Trigonal Sr3P2As4Cl4 from first principles

Sr3P2As4Cl4 was derived from Ba3P2As4I4 (P3m1; itself made from Ba3P2S8 by substitution) by replacing Ba by Pb, then replacing I by Cl, then replacing Pb by Sr.

Method
rev-vdW-DF2: plane-wave DFT (VASP), gave the structure

Computing times, on virtual CPUs of a shared server
Method | k-points | One run
rev-vdW-DF2 (VASP) | 6×6×4 | 2.1 min on 8 CPUs
r2SCAN+rVV10 (VASP) | 6×6×4 | 3.7 min on 6 CPUs
One run is the wall time to compute the 13-atom cell from scratch, at fixed geometry with those k-points, plus any analysis of its bands, orbitals and charges, which differs between methods.

An atom moved by 1.6 Å as the cell relaxed, so its bonds may not be those that it was built with. A machine-learned potential finds that this structure, once disturbed, distorts and gains at least 300 meV per atom. The density of states is a broadened average over interpolated bands, and can be 20% or more from the value at the Fermi level itself. The orbitals' densities at the program's own Fermi level add up to more than the rev-vdW-DF2 density of states. Two such values in three are over 10% too low, and some by half. The formation energy's elemental references include orthorhombic P.

Structure
The crystal is trigonal (P3m1). Its primitive cell in extended XYZ format, in Å:
13
Lattice="6.213 0 0 -3.1065 5.3806 0 0 0 9.872" pbc="T T T"
P 0 0 1.689
P 3.106 1.794 9.102
As 0 1.861 3.125
As 0 0 9.301
As 1.495 4.45 3.125
As -1.495 4.45 3.125
Cl 0 5.367 6.431
Cl -1.541 2.697 6.431
Cl 3.106 1.794 1.329
Cl 1.541 2.697 6.431
Sr 3.106 1.794 4.209
Sr 0 0 6.065
Sr 0 3.587 8.74

Properties
Property | rev-vdW-DF2
Formation energy (eV/atom) | −0.894
Volume per atom (Å³) | 25.39
Density of states within 0.4 eV of E_F (states/eV per atom) | 0.43

It has no band gap in rev-vdW-DF2, and the states at the Fermi level are mainly As p and P p. With 8×8×5 k-points in place of 6×6×4, rev-vdW-DF2 gives a density of states within 0.4 eV of E_F of 0.38 states/eV per atom.